Relaxed structures: InGa5N6

In InGa5N6, one N atom in 18 (site 1 of 6) was replaced by C or O. All runs used one cell of 36 atoms, in which the atoms and the lattice relaxed.

C substituting for N (site 1 of 6) in InGa5N6 (P3m1), 1 in 18, relaxed in PBE (VASP):
{"group": "P31m", "cell": {"a": 5.675, "c": 16.171}, "sites": [["C", "1a", 0, 0, 0.7158], ["Ga", "1a", 0, 0, 0.1614], ["Ga", "1a", 0, 0, 0.8379], ["Ga", "2b", "1/3", "2/3", 0.162], ["Ga", "2b", "1/3", "2/3", 0.8388], ["Ga", "3c", 0, 0.3321, 0.6755], ["Ga", "3c", 0, 0.3323, 0.3229], ["Ga", "3c", 0, 0.3342, 0.0006], ["In", "1a", 0, 0, 0.5003], ["In", "2b", "1/3", "2/3", 0.4968], ["N", "1a", 0, 0, 0.0398], ["N", "1a", 0, 0, 0.3637], ["N", "2b", "1/3", "2/3", 0.0406], ["N", "2b", "1/3", "2/3", 0.3617], ["N", "2b", "1/3", "2/3", 0.7153], ["N", "3c", 0, 0.3327, 0.2014], ["N", "3c", 0, 0.3358, 0.8792], ["N", "3c", 0, 0.3374, 0.554]]}

O substituting for N (site 1 of 6) in InGa5N6 (P3m1), 1 in 18, relaxed in PBE (VASP):
{"group": "P31m", "cell": {"a": 5.683, "c": 16.179}, "sites": [["Ga", "1a", 0, 0, 0.162], ["Ga", "1a", 0, 0, 0.8438], ["Ga", "2b", "1/3", "2/3", 0.1621], ["Ga", "2b", "1/3", "2/3", 0.8398], ["Ga", "3c", 0, 0.3333, 0.3229], ["Ga", "3c", 0, 0.3337, 0.0014], ["Ga", "3c", 0, 0.3474, 0.6739], ["In", "1a", 0, 0, 0.4976], ["In", "2b", "1/3", "2/3", 0.4975], ["N", "1a", 0, 0, 0.0386], ["N", "1a", 0, 0, 0.3615], ["N", "2b", "1/3", "2/3", 0.0387], ["N", "2b", "1/3", "2/3", 0.3613], ["N", "2b", "1/3", "2/3", 0.7175], ["N", "3c", 0, 0.3322, 0.5563], ["N", "3c", 0, 0.333, 0.8774], ["N", "3c", 0, 0.3333, 0.1998], ["O", "1a", 0, 0, 0.7176]]}
